ZrCo6Si5Ge (P6mm)

This crystal was built from ZrCo6Ge6 (P6/mmm) by replacing 83.3% of the Ge by Si in an ordered pattern.

LDA: plane-wave DFT (Quantum ESPRESSO), gave the structure
PET-OMat-S: machine-learned potential, relaxed for itself
r2SCAN+rVV10: meta-GGA DFT (VASP), at the LDA geometry
WC: plane-wave DFT with the Wu-Cohen GGA (GPAW), relaxed for itself

Computing times, on virtual CPUs of a shared server
Method | k-points | One run
LDA (Quantum ESPRESSO) | 7×7×4 | 92 s on 6 CPUs
WC (GPAW) | 7×7×4 | not given
r2SCAN+rVV10 (VASP) | 7×7×4 | not given
PET-OMat-S | n/a | under 1 s on 1 CPU
One run is the wall time to compute the 13-atom cell from scratch, at fixed geometry with those k-points, plus any analysis of its bands, orbitals and charges, which differs between methods.

The density of states is a broadened average over interpolated bands, and can be 20% or more from the value at the Fermi level itself. The properties listed below are for a state with no moment on Co. A review of the runs doubts the density of states, as the average over energy may be far from the value at the Fermi level itself, and can even change the other way.

The crystal is hexagonal (P6mm). Its primitive cell in fractional coordinates:
a, b, c = 4.839, 4.839, 7.426 Å; α, β, γ = 90°, 90°, 120°
Co 0 0.5 0.7485
Co 0.5 0 0.2488
Co 0.5 0.5 0.2488
Co 0 0.5 0.2488
Co 0.5 0 0.7485
Co 0.5 0.5 0.7485
Si 0.6667 0.3333 0.4995
Si 0 0 0.6621
Si 0.3333 0.6667 0.999
Si 0.6667 0.3333 0.999
Si 0.3333 0.6667 0.4995
Ge 0 0 0.3473
Zr 0 0 0.002

Formation energy (eV/atom): LDA gives −0.666, PET-OMat-S gives −0.563, WC gives −0.624
Volume per atom (Å³): LDA gives 11.58, PET-OMat-S gives 12.24, WC gives 12.00
Bulk modulus (GPa): PET-OMat-S gives 194
Density of states within 0.4 eV of E_F (states/eV per atom): LDA gives 0.61, r2SCAN+rVV10 gives 0.51, WC gives 0.65

It has no band gap in LDA.

At 0 K, PET-OMat-S finds it unstable, with imaginary vibration at the zone centre (down to 81i cm⁻¹). Its LDA energy of mixing from ZrCo6Ge6 and ZrCo6Si6 in the P6/mmm structure is −9 meV/atom.